Relaxed structures: Ir3PtGa4

Films of Ir3PtGa4 with (110) faces were cut to different thicknesses. Each has the bulk's composition, and bare surfaces. The in-plane lattice was held at the bulk's, and all atoms relaxed.

Ir3PtGa4 (P4/mmm), relaxed in PBEsol:
{"group": "P4/mmm", "cell": {"a": 2.899, "c": 13.353}, "sites": [["Ga", "2h", 0.5, 0.5, 0.122], ["Ga", "2h", 0.5, 0.5, 0.3666], ["Ir", "1a", 0, 0, 0], ["Ir", "2g", 0, 0, 0.2451], ["Pt", "1b", 0, 0, 0.5]]}

The (110) surface of Ir3PtGa4 (P4/mmm), 4.1 Å film, relaxed in r2SCAN:
16
Lattice="13.4274 0 0 0 4.1035 0 0 0 15.0501" pbc="T T F"
Ga 1.531 0 6.293
Ga 11.896 0 6.293
Ga 4.808 0 6.535
Ga 8.62 0 6.535
Ir 0 2.052 6.525
Ir 3.051 2.052 6.558
Pt 6.714 2.052 6.638
Ir 10.377 2.052 6.558
Pt 6.714 0 8.412
Ir 0 0 8.525
Ir 3.051 0 8.492
Ir 10.377 0 8.492
Ga 4.808 2.052 8.515
Ga 8.62 2.052 8.515
Ga 1.531 2.052 8.757
Ga 11.896 2.052 8.757

The (110) surface of Ir3PtGa4 (P4/mmm), 4.1 Å film, relaxed in PBEsol:
16
Lattice="13.3524 0 0 0 4.0994 0 0 0 15.0501" pbc="T T F"
Ga 1.527 0 6.277
Ga 11.826 0 6.277
Ga 4.782 0 6.52
Ga 8.571 0 6.52
Ir 0 2.05 6.539
Ir 3.034 2.05 6.569
Pt 6.676 2.05 6.649
Ir 10.319 2.05 6.569
Pt 6.676 0 8.402
Ir 0 0 8.511
Ir 3.034 0 8.481
Ir 10.319 0 8.481
Ga 4.782 2.05 8.53
Ga 8.571 2.05 8.53
Ga 1.527 2.05 8.773
Ga 11.826 2.05 8.773

The (110) surface of Ir3PtGa4 (P4/mmm), 6.2 Å film, relaxed in r2SCAN:
24
Lattice="13.4274 0 0 0 4.1035 0 0 0 17.1002" pbc="T T F"
Ga 1.576 0 6.274
Ga 11.852 0 6.274
Ga 4.864 0 6.424
Ga 8.563 0 6.424
Ir 0 2.052 6.564
Ir 3.175 2.052 6.595
Ir 10.253 2.052 6.595
Pt 6.714 2.052 6.682
Ir 0 0 8.55
Ir 3.308 0 8.55
Pt 6.714 0 8.55
Ir 10.119 0 8.55
Ga 1.598 2.052 8.55
Ga 4.895 2.052 8.55
Ga 8.532 2.052 8.55
Ga 11.829 2.052 8.55
Pt 6.714 2.052 10.418
Ir 0 2.052 10.536
Ir 3.175 2.052 10.506
Ir 10.253 2.052 10.506
Ga 4.864 0 10.676
Ga 8.563 0 10.676
Ga 1.576 0 10.826
Ga 11.852 0 10.826

The (110) surface of Ir3PtGa4 (P4/mmm), 6.2 Å film, relaxed in PBEsol:
24
Lattice="13.3524 0 0 0 4.0994 0 0 0 17.1002" pbc="T T F"
Ga 1.595 0 6.311
Ga 11.757 0 6.311
Ga 4.872 0 6.403
Ga 8.48 0 6.403
Ir 0 2.05 6.583
Ir 3.211 2.05 6.604
Ir 10.141 2.05 6.604
Pt 6.676 2.05 6.67
Ir 0 0 8.55
Ir 3.286 0 8.55
Pt 6.676 0 8.55
Ir 10.067 0 8.55
Ga 1.61 2.05 8.55
Ga 4.895 2.05 8.55
Ga 8.458 2.05 8.55
Ga 11.742 2.05 8.55
Pt 6.676 2.05 10.43
Ir 0 2.05 10.517
Ir 3.211 2.05 10.496
Ir 10.141 2.05 10.496
Ga 4.872 0 10.697
Ga 8.48 0 10.697
Ga 1.595 0 10.789
Ga 11.757 0 10.789

The (110) surface of Ir3PtGa4 (P4/mmm), 8.2 Å film, relaxed in r2SCAN:
32
Lattice="13.4274 0 0 0 4.1035 0 0 0 19.1503" pbc="T T F"
Ga 1.533 0 6.135
Ga 11.895 0 6.135
Ga 4.747 0 6.421
Ga 8.68 0 6.421
Ir 0 2.052 6.521
Ir 3.065 2.052 6.548
Ir 10.363 2.052 6.548
Pt 6.714 2.052 6.763
Ga 1.582 2.052 8.53
Ga 4.851 2.052 8.479
Ga 8.577 2.052 8.479
Ga 11.845 2.052 8.53
Ir 0 0 8.576
Ir 3.255 0 8.606
Ir 10.172 0 8.606
Pt 6.714 0 8.656
Ir 3.255 2.052 10.545
Pt 6.714 2.052 10.494
Ir 10.172 2.052 10.545
Ga 1.582 0 10.62
Ga 11.845 0 10.62
Ir 0 2.052 10.574
Ga 4.851 0 10.671
Ga 8.577 0 10.671
Pt 6.714 0 12.387
Ir 0 0 12.629
Ir 3.065 0 12.602
Ir 10.363 0 12.602
Ga 4.747 2.052 12.729
Ga 8.68 2.052 12.729
Ga 1.533 2.052 13.015
Ga 11.895 2.052 13.015

The (110) surface of Ir3PtGa4 (P4/mmm), 8.2 Å film, relaxed in PBEsol:
32
Lattice="13.3524 0 0 0 4.0994 0 0 0 19.1503" pbc="T T F"
Ga 1.546 0 6.168
Ga 11.806 0 6.168
Ga 4.772 0 6.422
Ga 8.58 0 6.422
Ir 0 2.05 6.536
Ir 3.077 2.05 6.561
Ir 10.275 2.05 6.561
Pt 6.676 2.05 6.755
Ga 1.581 2.05 8.535
Ga 4.834 2.05 8.492
Ga 8.518 2.05 8.492
Ga 11.771 2.05 8.535
Ir 0 0 8.576
Ir 3.237 0 8.604
Ir 10.115 0 8.604
Pt 6.676 0 8.654
Ir 3.237 2.05 10.546
Pt 6.676 2.05 10.496
Ir 10.115 2.05 10.546
Ga 1.581 0 10.615
Ga 11.771 0 10.615
Ir 0 2.05 10.575
Ga 4.834 0 10.658
Ga 8.518 0 10.658
Pt 6.676 0 12.395
Ir 0 0 12.615
Ir 3.077 0 12.589
Ir 10.275 0 12.589
Ga 4.772 2.05 12.728
Ga 8.58 2.05 12.728
Ga 1.546 2.05 12.982
Ga 11.806 2.05 12.982

The (110) surface of Ir3PtGa4 (P4/mmm), 10.3 Å film, relaxed in r2SCAN:
40
Lattice="13.4274 0 0 0 4.1035 0 0 0 21.2004" pbc="T T F"
Ga 1.492 0 6.083
Ga 11.935 0 6.083
Ga 4.654 0 6.338
Ga 8.774 0 6.338
Ir 0 2.052 6.535
Ir 3.016 2.052 6.536
Ir 10.411 2.052 6.536
Pt 6.714 2.052 6.776
Ga 4.848 2.052 8.432
Ga 8.58 2.052 8.432
Ga 1.595 2.052 8.541
Ga 11.833 2.052 8.541
Ir 0 0 8.59
Ir 3.316 0 8.6
Ir 10.111 0 8.6
Pt 6.714 0 8.703
Ga 1.621 0 10.6
Ga 4.911 0 10.6
Ga 8.517 0 10.6
Ga 11.806 0 10.6
Ir 0 2.052 10.6
Ir 3.235 2.052 10.6
Pt 6.714 2.052 10.6
Ir 10.193 2.052 10.6
Pt 6.714 0 12.498
Ir 0 0 12.611
Ir 3.316 0 12.6
Ir 10.111 0 12.6
Ga 1.595 2.052 12.66
Ga 11.833 2.052 12.66
Ga 4.848 2.052 12.769
Ga 8.58 2.052 12.769
Pt 6.714 2.052 14.425
Ir 0 2.052 14.666
Ir 3.016 2.052 14.664
Ir 10.411 2.052 14.664
Ga 4.654 0 14.862
Ga 8.774 0 14.862
Ga 1.492 0 15.118
Ga 11.935 0 15.118

The (110) surface of Ir3PtGa4 (P4/mmm), 10.3 Å film, relaxed in PBEsol:
40
Lattice="13.3524 0 0 0 4.0994 0 0 0 21.2004" pbc="T T F"
Ga 1.524 0 6.138
Ga 11.828 0 6.138
Ga 4.74 0 6.369
Ga 8.613 0 6.369
Ir 0 2.05 6.553
Ir 3.046 2.05 6.558
Ir 10.306 2.05 6.558
Pt 6.676 2.05 6.749
Ga 1.595 2.05 8.542
Ga 4.843 2.05 8.459
Ga 8.509 2.05 8.459
Ga 11.758 2.05 8.542
Ir 0 0 8.589
Ir 3.31 0 8.599
Ir 10.042 0 8.599
Pt 6.676 0 8.692
Ga 1.616 0 10.6
Ga 4.886 0 10.6
Ga 8.466 0 10.6
Ga 11.736 0 10.6
Ir 0 2.05 10.6
Ir 3.206 2.05 10.6
Pt 6.676 2.05 10.6
Ir 10.147 2.05 10.6
Pt 6.676 0 12.508
Ir 0 0 12.612
Ir 3.31 0 12.601
Ir 10.042 0 12.601
Ga 1.595 2.05 12.658
Ga 4.843 2.05 12.741
Ga 8.509 2.05 12.741
Ga 11.758 2.05 12.658
Pt 6.676 2.05 14.451
Ir 0 2.05 14.647
Ir 3.046 2.05 14.643
Ir 10.306 2.05 14.643
Ga 4.74 0 14.831
Ga 8.613 0 14.831
Ga 1.524 0 15.062
Ga 11.828 0 15.062
